Relaxed structures: Pt3Ni5

In Pt3Ni5, the spins of the Ni atoms were started parallel, alternating in sign from one plane of Ni to the next, or absent. Indices refer to the conventional cell of the ordered crystal (R3m). On the cubic axes of the simpler crystal in which Ni and Pt aren't told apart, (11-20) is of the type {110}. The atoms, the lattice and the sizes of the moments relaxed in each state.

Pt3Ni5 (R3m), spins ferromagnetic, relaxed in r2SCAN (VASP):
{"group": "R3m", "cell": {"a": 2.658, "c": 50.316}, "sites": [["Ni", "3a", 0, 0, 0.1311], ["Ni", "3a", 0, 0, 0.2452], ["Ni", "3a", 0, 0, 0.5024], ["Ni", "3a", 0, 0, 0.874], ["Ni", "3a", 0, 0, 0.9974], ["Pt", "3a", 0, 0, 0.3726], ["Pt", "3a", 0, 0, 0.6215], ["Pt", "3a", 0, 0, 0.7557]]}

Pt3Ni5 (R3m), spins ferromagnetic, relaxed in PBEsol (VASP):
{"group": "R3m", "cell": {"a": 2.635, "c": 49.831}, "sites": [["Ni", "3a", 0, 0, 0.1311], ["Ni", "3a", 0, 0, 0.2454], ["Ni", "3a", 0, 0, 0.5024], ["Ni", "3a", 0, 0, 0.874], ["Ni", "3a", 0, 0, 0.9974], ["Pt", "3a", 0, 0, 0.3729], ["Pt", "3a", 0, 0, 0.6215], ["Pt", "3a", 0, 0, 0.7553]]}

Pt3Ni5 (R3m), no spin, relaxed in r2SCAN (VASP):
{"group": "R3m", "cell": {"a": 2.658, "c": 49.429}, "sites": [["Ni", "3a", 0, 0, 0.1319], ["Ni", "3a", 0, 0, 0.2448], ["Ni", "3a", 0, 0, 0.5027], ["Ni", "3a", 0, 0, 0.8739], ["Ni", "3a", 0, 0, 0.9971], ["Pt", "3a", 0, 0, 0.3728], ["Pt", "3a", 0, 0, 0.6211], ["Pt", "3a", 0, 0, 0.7559]]}

Pt3Ni5 (R3m), no spin, relaxed in PBEsol (VASP):
{"group": "R3m", "cell": {"a": 2.639, "c": 49.385}, "sites": [["Ni", "3a", 0, 0, 0.1314], ["Ni", "3a", 0, 0, 0.2452], ["Ni", "3a", 0, 0, 0.5025], ["Ni", "3a", 0, 0, 0.8739], ["Ni", "3a", 0, 0, 0.9973], ["Pt", "3a", 0, 0, 0.373], ["Pt", "3a", 0, 0, 0.6213], ["Pt", "3a", 0, 0, 0.7554]]}
